TbNiGe3 (Cmmm)

The starting structure is Materials Project mp-1087235.

Method
VASP relaxed the atoms and the lattice in PBE, with PBE PAW potentials (Ni_pv, Ge_d, Tb_3), a 520 eV cutoff, Gaussian smearing of 0.1 eV and 6×7×6 k-points along the computed cell's own vectors. The spins are collinear and spin–orbit coupling is left out, so no moment has an orbital part. An atom's moment is the part within a sphere round it, so the atoms' moments needn't add up to the cell's.

Computing times, on virtual CPUs of a shared Intel Xeon server
Method | k-points | Work | Runs | Total CPU time
PBE (VASP) | 6×7×6 | 1 cell of 10 atoms, relaxed | 6 | 8.1 h
A total includes any relaxation, mostly from another method's geometry, and further runs for band edges, spin states, other properties or references, whose cells and meshes can differ.

The 4f electrons of Tb are frozen in the core, as in Tb³⁺, so no computed moment includes theirs. By Hund's rules the free ion has 9 μB, from spin and orbit together, and a crystal's field can lower that. The PBE formation energy is against the pure elements, each relaxed by the same method, and has no fitted corrections. In a test on known compounds, such values lay typically 0.05 eV per atom from measured enthalpies, and over 0.18 in one case of ten. It doesn't show whether the crystal is stable against other compounds.

Structure
The crystal is orthorhombic (Cmmm). Its 10-atom cell in JSON:
{"lattice_angstrom": [[4.1, 0.0, 0.0], [0.0, 0.0, 4.1071], [2.05, -10.8673, 0.0]], "species": ["Ni", "Ni", "Ge", "Ge", "Ge", "Ge", "Ge", "Ge", "Tb", "Tb"], "fractional": [[0.6107, 0.0, 0.7787], [0.3893, 0.0, 0.2213], [0.7164, 0.0, 0.5672], [0.2836, 0.0, 0.4328], [0.5574, 0.5, 0.8853], [0.4426, 0.5, 0.1147], [0.9426, 0.0, 0.1147], [0.0574, 0.0, 0.8853], [0.8315, 0.5, 0.3371], [0.1685, 0.5, 0.6629]]}

Spin moments in μB, without the 4f electrons of Tb, in the same order of atoms:
PBE: 0.00 0.00 0.00 0.00 0.00 0.00 0.00 0.00 0.00 0.00

Results
Property | Method and value
Net spin moment of the 10-atom cell, without the 4f electrons of Tb | PBE gives 0.00 μB
Formation energy | PBE gives −0.581 eV/atom
Volume | PBE gives 18.30 Å³ per atom

In PBE the state given has no atom with a moment of 0.1 μB or more, and no gap or one of under 0.1 eV. Its spins started with sizes of 1.5 μB on Ni. The crystal was first relaxed from a start with parallel spins, and two other patterns of signs were then tried at that geometry. Both ended with much the same moments as the first. An order that wasn't tried may lie lower. The relaxation kept the symmetry of the atoms and their starting spins. Any distortions of under 0.02 Å were then averaged out.